Ag2Ge2O3 (R-3m)

Ag2Ge2O3 was built from Na2Sn2O3 (R-3m; itself made from K2Sn2O3 by substitution) by replacing Na by Ag, then replacing Sn by Ge.

Structure relaxed by PBEsol in the program VASP. Also run on that structure: the hybrid HSE06@PBE (GPAW) and mBJ (VASP). Relaxed separately: the machine-learned potential MACE-MPA-0.

Computing times, on virtual CPUs of a shared server
Method | k-points | One run
PBEsol (VASP) | 6×6×6 | not given
mBJ (VASP) | 6×6×6 | not given
HSE06@PBE (GPAW) | 3×3×3 | 62 s on 2 CPUs
MACE-MPA-0 | n/a | under 1 s on 1 CPU
One run is the wall time to compute the 7-atom cell from scratch, at fixed geometry with those k-points, plus any analysis of its bands, orbitals and charges, which differs between methods.

A machine-learned potential finds that this structure, once disturbed, distorts and gains at least 125 meV per atom.

data_Ag2Ge2O3
_symmetry_space_group_name_H-M 'R-3m'
_symmetry_Int_Tables_number 166
_cell_length_a 5.587
_cell_length_b 5.587
_cell_length_c 11.031
_cell_angle_alpha 90
_cell_angle_beta 90
_cell_angle_gamma 120
loop_
_atom_site_label
_atom_site_fract_x
_atom_site_fract_y
_atom_site_fract_z
O1 0 0.5 0.5
Ag1 0 0 0.5
Ag2 0 0 0
Ge1 0 0 0.2561

Property | Method and value
Band gap (eV) | PBEsol gives 0.60, HSE06@PBE gives 2.04, mBJ gives 1.91
Formation energy (eV/atom) | PBEsol gives −0.720, MACE-MPA-0 gives −0.802
Volume per atom (Å³) | PBEsol gives 14.20, MACE-MPA-0 gives 15.09
Bulk modulus (GPa) | MACE-MPA-0 gives 69
Harmonic-mean electron mass (m_e) | PBEsol gives 0.190

In PBEsol the gap is nearly direct; the valence edge is mainly Ag d and O p; the conduction edge is mainly Ag s and O s.

At 0 K, MACE-MPA-0 finds it unstable, with imaginary vibration at the zone centre (down to 128i cm⁻¹).